Relaxed structures: TiPt3

In TiPt3, every Ti atom was replaced by Sc, Fe or Ni. Each began in the structure of TiPt3, and the atoms and the lattice relaxed within its symmetry.

ScPt3 (Pm-3m), held on the lattice of TiPt3, relaxed in PBE (VASP):
{"group": "Pm-3m", "cell": {"a": 3.946}, "sites": [["Pt", "3c", 0, 0.5, 0.5], ["Sc", "1a", 0, 0, 0]]}

ScPt3 (Pm-3m), held on the lattice of TiPt3, relaxed in PBEsol (GPAW):
{"group": "Pm-3m", "cell": {"a": 3.901}, "sites": [["Pt", "3c", 0, 0.5, 0.5], ["Sc", "1a", 0, 0, 0]]}
